Crystal record: SnCd4S3Se2 (R3m)

SnCd4S3Se2 was built from PbCd4S3Se2 (R3m; itself made from CdS by substitution) by replacing Pb by Sn.

How was it computed?
r2SCAN: meta-GGA DFT (VASP), gave the structure
HSE06: hybrid DFT (VASP), at the r2SCAN geometry
PBEsol: plane-wave DFT (VASP), relaxed for itself

Computing times, on virtual CPUs of a shared AMD EPYC server
Method | k-points | One run
r2SCAN (VASP) | 6×6×6 | 4 min on 8 CPUs
PBEsol (VASP) | 6×6×6 | 4 min on 1 CPU
LAK (VASP) | 6×6×6 | 31 min on 4 CPUs
TASK (VASP) | 6×6×6 | 8.5 min on 4 CPUs
PBE0 (VASP) | 4×4×4 | 16 min on 16 CPUs
HSE06 (VASP) | 4×4×4 | 16 min on 16 CPUs
One run is the wall time to compute the 10-atom cell from scratch, at fixed geometry with those k-points, plus any analysis of its bands, orbitals and charges, which differs between methods.

A machine-learned potential finds that this structure, once disturbed, distorts and gains at least 42 meV per atom. The formation energy's elemental references include the S8 molecule.

Where are the atoms?
The crystal is trigonal (R3m). Its primitive cell in POSCAR format:
SnCd4S3Se2
1.0
2.1092 3.6532 0
-2.1092 3.6532 0
0 -2.4355 18.2996
S Se Cd Sn
3 2 4 1
Direct
0.944 0.944 0.8321
0.5498 0.5498 0.6495
0.1556 0.1556 0.4667
0.7593 0.7593 0.2778
0.3425 0.3425 0.0274
0.991 0.991 0.973
0.5971 0.5971 0.7912
0.2028 0.2028 0.6084
0.8087 0.8087 0.4261
0.3993 0.3993 0.1979

What is known of its stability?
At 0 K, the machine-learned potential PET-OMAD-S finds a vibration that is very soft or unstable.

What does the calculation predict?
Property | r2SCAN | HSE06 | PBEsol
Band gap (eV) | 0.98 | 1.48 | 0.62
Formation energy (eV/atom) | −0.637 | n/a | −0.490
Volume per atom (Å³) | 28.20 | n/a | 27.47
Harmonic-mean electron mass (m_e) | 0.206 | n/a | 0.165

In r2SCAN the gap is direct; the valence edge is mainly Se p. PBE0 typically makes a semiconductor's gap 0.5 eV too wide. The hybrid PBE0 in the program VASP disagrees on the band gap, giving 2.12 eV.